Relaxed structures: Na2Sr2CS

In Na2Sr2CS, one S atom in 6 (site 2 of 3) was replaced by Cl, As or Br. All runs used one cell of 36 atoms, in which the atoms and the lattice relaxed.

Cl substituting for S (site 2 of 3) in Na2Sr2CS (P-6), 1 in 6, spin-polarized, relaxed in PBEsol (VASP):
{"group": "P-6", "cell": {"a": 7.195, "c": 17.451}, "sites": [["C", "2g", 0, 0, 0.2449], ["C", "2i", "2/3", "1/3", 0.1255], ["C", "2i", "2/3", "1/3", 0.3754], ["Cl", "1a", 0, 0, 0], ["Na", "3j", 0.45, 0.0966, 0], ["Na", "3k", 0.4408, 0.0988, 0.5], ["Na", "6l", 0.4212, 0.0997, 0.253], ["S", "1b", 0, 0, 0.5], ["S", "1c", "1/3", "2/3", 0], ["S", "1d", "1/3", "2/3", 0.5], ["S", "2h", "1/3", "2/3", 0.2527], ["Sr", "6l", 0.0482, 0.7255, 0.1373], ["Sr", "6l", 0.0485, 0.7283, 0.3703]]}

As substituting for S (site 2 of 3) in Na2Sr2CS (P-6), 1 in 6, spin-polarized, relaxed in PBEsol (VASP):
{"group": "P-6", "cell": {"a": 7.293, "c": 17.034}, "sites": [["As", "1a", 0, 0, 0], ["C", "2g", 0, 0, 0.2591], ["C", "2i", "2/3", "1/3", 0.1282], ["C", "2i", "2/3", "1/3", 0.3751], ["Na", "3j", 0.4426, 0.0953, 0], ["Na", "3k", 0.4431, 0.0962, 0.5], ["Na", "6l", 0.4253, 0.0991, 0.2507], ["S", "1b", 0, 0, 0.5], ["S", "1c", "1/3", "2/3", 0], ["S", "1d", "1/3", "2/3", 0.5], ["S", "2h", "1/3", "2/3", 0.2513], ["Sr", "6l", 0.0491, 0.7326, 0.132], ["Sr", "6l", 0.0516, 0.7382, 0.3675]]}

Br substituting for S (site 2 of 3) in Na2Sr2CS (P-6), 1 in 6, spin-polarized, relaxed in PBEsol (VASP):
{"group": "P-6", "cell": {"a": 7.21, "c": 17.527}, "sites": [["Br", "1a", 0, 0, 0], ["C", "2g", 0, 0, 0.2472], ["C", "2i", "2/3", "1/3", 0.1266], ["C", "2i", "2/3", "1/3", 0.376], ["Na", "3j", 0.4559, 0.0949, 0], ["Na", "3k", 0.4411, 0.0988, 0.5], ["Na", "6l", 0.4209, 0.0995, 0.2545], ["S", "1b", 0, 0, 0.5], ["S", "1c", "1/3", "2/3", 0], ["S", "1d", "1/3", "2/3", 0.5], ["S", "2h", "1/3", "2/3", 0.2542], ["Sr", "6l", 0.0471, 0.7231, 0.1393], ["Sr", "6l", 0.0486, 0.7289, 0.371]]}
